Relaxed structures: Zn2SSe

In Zn2SSe, one Se atom in 8 (site 2 of 4) was replaced by N or P. All runs used one cell of 32 atoms, in which the atoms and the lattice relaxed.

Zn2SSe (Pm), relaxed in r2SCAN:
{"group": "Pm", "cell": {"a": 6.764, "b": 3.906, "c": 12.79, "beta": 90.01}, "sites": [["S", "1a", 0.0012, 0, 0.1897], ["S", "1a", 0.0024, 0, 0.6861], ["S", "1a", 0.3315, 0, 0.4343], ["S", "1b", 0.4987, 0.5, 0.1911], ["Se", "1a", 0.6673, 0, 0.9392], ["Se", "1b", 0.1658, 0.5, 0.939], ["Se", "1b", 0.4978, 0.5, 0.6833], ["Se", "1b", 0.8352, 0.5, 0.4361], ["Zn", "1a", 0.0002, 0, 0.0083], ["Zn", "1a", 0.0096, 0, 0.5027], ["Zn", "1a", 0.3322, 0, 0.2501], ["Zn", "1a", 0.676, 0, 0.7468], ["Zn", "1b", 0.1578, 0.5, 0.7477], ["Zn", "1b", 0.4906, 0.5, 0.4927], ["Zn", "1b", 0.4996, 0.5, 0.0083], ["Zn", "1b", 0.8342, 0.5, 0.2448]]}

Zn2SSe (Pm), relaxed in PBEsol:
{"group": "Pm", "cell": {"a": 6.724, "b": 3.882, "c": 12.715, "beta": 90.0}, "sites": [["S", "1a", 0.4986, 0, 0.1912], ["S", "1b", 0.0012, 0.5, 0.1899], ["S", "1b", 0.0026, 0.5, 0.686], ["S", "1b", 0.3313, 0.5, 0.4342], ["Se", "1a", 0.1658, 0, 0.939], ["Se", "1a", 0.4978, 0, 0.6832], ["Se", "1a", 0.8351, 0, 0.4361], ["Se", "1b", 0.6673, 0.5, 0.939], ["Zn", "1a", 0.1576, 0, 0.7476], ["Zn", "1a", 0.4902, 0, 0.4925], ["Zn", "1a", 0.4996, 0, 0.0085], ["Zn", "1a", 0.8342, 0, 0.2446], ["Zn", "1b", 0.0002, 0.5, 0.0086], ["Zn", "1b", 0.0098, 0.5, 0.5028], ["Zn", "1b", 0.3322, 0.5, 0.25], ["Zn", "1b", 0.6764, 0.5, 0.7466]]}

Zn2SSe (Pm), relaxed in r2SCAN+rVV10:
{"group": "Pm", "cell": {"a": 6.735, "b": 3.889, "c": 12.74, "beta": 90.01}, "sites": [["S", "1a", 0.4986, 0, 0.1911], ["S", "1b", 0.0012, 0.5, 0.1897], ["S", "1b", 0.0024, 0.5, 0.6861], ["S", "1b", 0.3315, 0.5, 0.4342], ["Se", "1a", 0.1658, 0, 0.939], ["Se", "1a", 0.4978, 0, 0.6832], ["Se", "1a", 0.8353, 0, 0.436], ["Se", "1b", 0.6672, 0.5, 0.939], ["Zn", "1a", 0.1577, 0, 0.7477], ["Zn", "1a", 0.4905, 0, 0.4926], ["Zn", "1a", 0.4996, 0, 0.0084], ["Zn", "1a", 0.8342, 0, 0.2447], ["Zn", "1b", 0.0002, 0.5, 0.0083], ["Zn", "1b", 0.0097, 0.5, 0.5028], ["Zn", "1b", 0.3322, 0.5, 0.2501], ["Zn", "1b", 0.676, 0.5, 0.7468]]}

N substituting for Se (site 2 of 4) in Zn2SSe (Pm), 1 in 8, relaxed in r2SCAN:
32
Lattice="-6.6627 3.8381 -0.0032 6.6627 3.8381 0.0032 -0.006 3.8381 -12.6821" pbc="T T T"
Se 1.098 7.676 -11.958
Se -2.215 5.753 -11.905
Se -2.215 9.599 -11.905
Se -5.571 7.676 -11.804
Zn 4.512 5.747 -9.453
Zn -2.15 5.768 -9.457
Zn 1.031 7.676 -9.5
Zn 1.029 3.838 -9.293
Se 3.304 7.676 -8.655
S -0.009 5.801 -8.597
Se -3.321 7.676 -8.564
S -0.009 9.552 -8.597
Zn -3.409 3.838 -6.194
Zn -0.134 6.093 -6.189
Zn -0.134 9.26 -6.189
Zn -2.992 7.676 -6.087
Se -1.073 3.838 -5.563
S 2.191 5.73 -5.538
S -4.472 5.785 -5.541
N -1.099 7.676 -5.521
Zn -1.09 7.676 -3.563
Zn 2.21 5.75 -3.225
Zn -4.452 5.765 -3.229
Zn -1.105 3.838 -3.145
S -0.014 1.872 -2.477
S 3.376 3.838 -2.506
S -0.014 5.804 -2.477
S -3.349 3.838 -2.417
Zn 0.006 1.877 -0.185
Zn 3.348 3.838 -0.203
Zn 0.006 5.799 -0.185
Zn -3.363 3.838 -0.12

N substituting for Se (site 2 of 4) in Zn2SSe (Pm), 1 in 8, relaxed in PBEsol:
32
Lattice="-6.6193 3.8134 -0.0035 6.6193 3.8134 0.0035 -0.0064 3.8134 -12.6107" pbc="T T T"
Se 1.09 7.627 -11.89
Se -2.201 5.717 -11.834
Se -2.201 9.537 -11.834
Se -5.537 7.627 -11.733
Zn -2.135 5.731 -9.401
Zn 4.484 5.709 -9.398
Zn 1.022 7.627 -9.447
Zn 1.018 3.813 -9.243
Se 3.28 7.627 -8.599
S -0.008 5.764 -8.542
Se -3.304 7.627 -8.509
S -0.008 9.49 -8.542
Zn -3.387 3.813 -6.152
Zn -0.13 6.052 -6.154
Zn -0.13 9.201 -6.154
Zn -2.975 7.627 -6.049
Se -1.059 3.813 -5.537
S 2.175 5.686 -5.511
S -4.445 5.754 -5.514
N -1.091 7.627 -5.49
Zn -1.083 7.627 -3.54
Zn -4.423 5.729 -3.212
Zn 2.196 5.712 -3.209
Zn -1.097 3.813 -3.129
S -0.015 1.858 -2.467
S 3.358 3.813 -2.494
S -0.015 5.769 -2.467
S -3.327 3.813 -2.409
Zn 0.005 1.865 -0.189
Zn 3.327 3.813 -0.206
Zn 0.005 5.762 -0.189
Zn -3.343 3.813 -0.125

N substituting for Se (site 2 of 4) in Zn2SSe (Pm), 1 in 8, relaxed in r2SCAN+rVV10:
32
Lattice="-6.6318 3.8212 -0.0034 6.6318 3.8212 0.0034 -0.0063 3.8212 -12.6351" pbc="T T T"
Se -2.205 5.728 -11.859
Se 1.092 7.642 -11.914
Se -2.205 9.556 -11.859
Se -5.546 7.642 -11.753
Zn 1.026 7.642 -9.469
Zn -2.14 5.742 -9.422
Zn 4.491 5.721 -9.419
Zn 1.023 3.821 -9.255
S -0.008 5.776 -8.562
Se 3.288 7.642 -8.622
S -0.008 9.509 -8.562
Se -3.306 7.642 -8.529
Zn -3.394 3.821 -6.172
Zn -0.133 6.065 -6.168
Zn -0.133 9.22 -6.168
Zn -2.981 7.642 -6.063
Se -1.065 3.821 -5.545
S 2.179 5.7 -5.52
S -4.453 5.763 -5.524
N -1.094 7.642 -5.502
Zn -1.085 7.642 -3.549
Zn -4.432 5.74 -3.217
Zn 2.2 5.724 -3.214
Zn -1.099 3.821 -3.133
S -0.014 1.861 -2.468
S 3.363 3.821 -2.497
S -0.014 5.781 -2.468
S -3.334 3.821 -2.409
Zn 0.006 1.867 -0.185
Zn 3.334 3.821 -0.203
Zn 0.006 5.775 -0.185
Zn -3.349 3.821 -0.12

P substituting for Se (site 2 of 4) in Zn2SSe (Pm), 1 in 8, relaxed in r2SCAN:
32
Lattice="-6.7761 3.852 0.0031 6.7761 3.852 -0.0031 0.0058 3.852 -12.8359" pbc="T T T"
Se -2.229 5.777 -12.043
Se -5.625 7.704 -12.04
Se 1.15 7.704 -12.044
Se -2.229 9.631 -12.043
Zn 1.084 3.852 -9.592
Zn -2.183 5.785 -9.58
Zn 4.593 5.771 -9.584
Zn 1.085 7.704 -9.598
S 0.018 5.779 -8.798
Se -3.409 7.704 -8.752
Se 3.377 7.704 -8.754
S 0.018 9.629 -8.798
Zn 0.038 5.897 -6.439
Zn 0.038 9.511 -6.439
Zn 3.419 3.852 -6.293
Zn 3.313 7.704 -6.303
Se -1.117 3.852 -5.6
S -4.552 5.787 -5.572
S 2.224 5.769 -5.575
P -1.159 7.704 -5.573
Zn -1.13 7.704 -3.271
Zn -4.538 5.789 -3.216
Zn 2.238 5.767 -3.219
Zn -1.124 3.852 -3.143
S -3.395 3.852 -2.453
S 0.007 1.921 -2.43
S 3.386 3.852 -2.447
S 0.007 5.783 -2.43
Zn 0.004 1.925 -0.125
Zn -3.388 3.852 -0.125
Zn 3.387 3.852 -0.13
Zn 0.004 5.779 -0.125

P substituting for Se (site 2 of 4) in Zn2SSe (Pm), 1 in 8, relaxed in PBEsol:
32
Lattice="-6.7366 3.8257 0.0031 6.7366 3.8257 -0.0031 0.0059 3.8257 -12.7632" pbc="T T T"
Se -2.213 5.738 -11.972
Se -5.59 7.651 -11.971
Se 1.146 7.651 -11.973
Se -2.213 9.565 -11.972
Zn 1.078 3.826 -9.538
Zn -2.167 5.746 -9.524
Zn 4.57 5.731 -9.528
Zn 1.078 7.651 -9.541
S 0.019 5.738 -8.744
Se -3.39 7.651 -8.697
Se 3.356 7.651 -8.7
S 0.019 9.564 -8.744
Zn 0.036 5.858 -6.406
Zn 0.036 9.444 -6.406
Zn 3.393 3.826 -6.254
Zn 3.292 7.651 -6.262
Se -1.11 3.826 -5.571
S -4.53 5.749 -5.541
S 2.207 5.728 -5.544
P -1.156 7.651 -5.54
Zn -4.512 5.749 -3.199
Zn 2.224 5.728 -3.203
Zn -1.122 7.651 -3.248
Zn -1.119 3.826 -3.128
S 0.008 1.907 -2.419
S -3.375 3.826 -2.443
S 3.368 3.826 -2.436
S 0.008 5.745 -2.419
Zn 0.005 1.913 -0.13
Zn -3.367 3.826 -0.13
Zn 3.368 3.826 -0.134
Zn 0.005 5.739 -0.13

P substituting for Se (site 2 of 4) in Zn2SSe (Pm), 1 in 8, relaxed in r2SCAN+rVV10:
32
Lattice="-6.7481 3.8331 0.0028 6.7481 3.8331 -0.0028 0.0054 3.8331 -12.7882" pbc="T T T"
Se -2.218 5.749 -11.996
Se -5.6 7.666 -11.994
Se 1.148 7.666 -11.997
Se -2.218 9.583 -11.996
Zn 1.08 3.833 -9.558
Zn 1.081 7.666 -9.562
Zn 4.574 5.742 -9.548
Zn -2.174 5.757 -9.545
S 0.017 5.75 -8.764
S 0.017 9.583 -8.764
Se -3.397 7.666 -8.717
Se 3.362 7.666 -8.719
Zn 0.036 5.868 -6.419
Zn 0.036 9.465 -6.419
Zn 3.401 3.833 -6.27
Zn 3.299 7.666 -6.278
Se -1.111 3.833 -5.581
S 2.212 5.74 -5.555
S -4.536 5.76 -5.552
P -1.156 7.666 -5.551
Zn -1.125 7.666 -3.256
Zn 2.228 5.739 -3.208
Zn -4.521 5.761 -3.205
Zn -1.12 3.833 -3.133
S 0.007 1.911 -2.421
S -3.38 3.833 -2.446
S 3.373 3.833 -2.437
S 0.007 5.756 -2.421
Zn 0.005 1.916 -0.125
Zn -3.373 3.833 -0.127
Zn 3.374 3.833 -0.13
Zn 0.005 5.751 -0.125
